Relaxed structures: Ti2TaAl3

In Ti2TaAl3, every Al atom was replaced by Si, Cu, Ge or Ru. Each began in the structure of Ti2TaAl3, and the atoms and the lattice relaxed within its symmetry.

Ti2TaSi3 (Cmmm), relaxed in PBEsol (Quantum ESPRESSO):
{"group": "Cmmm", "cell": {"a": 4.386, "b": 10.658, "c": 3.75}, "sites": [["Si", "2c", 0, 0.5, 0.5], ["Si", "4j", 0, 0.1703, 0.5], ["Ta", "2a", 0, 0, 0], ["Ti", "4i", 0, 0.3338, 0]]}

Ti2TaCu3 (Cmmm), relaxed in PBEsol (Quantum ESPRESSO):
{"group": "Cmmm", "cell": {"a": 3.806, "b": 11.425, "c": 3.829}, "sites": [["Cu", "2c", 0, 0.5, 0.5], ["Cu", "4j", 0, 0.1684, 0.5], ["Ta", "2a", 0, 0, 0], ["Ti", "4i", 0, 0.3344, 0]]}

Ti2TaGe3 (Cmmm), relaxed in PBEsol (Quantum ESPRESSO):
{"group": "Cmmm", "cell": {"a": 4.654, "b": 10.896, "c": 3.745}, "sites": [["Ge", "2c", 0, 0.5, 0.5], ["Ge", "4j", 0, 0.1706, 0.5], ["Ta", "2a", 0, 0, 0], ["Ti", "4i", 0, 0.3349, 0]]}

Ti2TaRu3 (Cmmm), relaxed in r2SCAN (VASP):
{"group": "Cmmm", "cell": {"a": 4.391, "b": 13.142, "c": 3.103}, "sites": [["Ru", "2c", 0, 0.5, 0.5], ["Ru", "4j", 0, 0.1676, 0.5], ["Ta", "2a", 0, 0, 0], ["Ti", "4i", 0, 0.3316, 0]]}

Ti2TaRu3 (Cmmm), relaxed in PBEsol (Quantum ESPRESSO):
{"group": "Cmmm", "cell": {"a": 4.358, "b": 13.039, "c": 3.08}, "sites": [["Ru", "2c", 0, 0.5, 0.5], ["Ru", "4j", 0, 0.1679, 0.5], ["Ta", "2a", 0, 0, 0], ["Ti", "4i", 0, 0.3316, 0]]}

Ti2TaCu3 (Cmmm), held on the lattice of Ti2TaAl3, relaxed in r2SCAN (VASP):
{"group": "Cmmm", "cell": {"a": 3.988, "b": 11.93, "c": 4.077}, "sites": [["Cu", "2c", 0, 0.5, 0.5], ["Cu", "4j", 0, 0.1655, 0.5], ["Ta", "2a", 0, 0, 0], ["Ti", "4i", 0, 0.3379, 0]]}

Ti2TaCu3 (Cmmm), held on the lattice of Ti2TaAl3, relaxed in PBEsol (Quantum ESPRESSO):
{"group": "Cmmm", "cell": {"a": 3.966, "b": 11.842, "c": 4.057}, "sites": [["Cu", "2c", 0, 0.5, 0.5], ["Cu", "4j", 0, 0.1654, 0.5], ["Ta", "2a", 0, 0, 0], ["Ti", "4i", 0, 0.3374, 0]]}
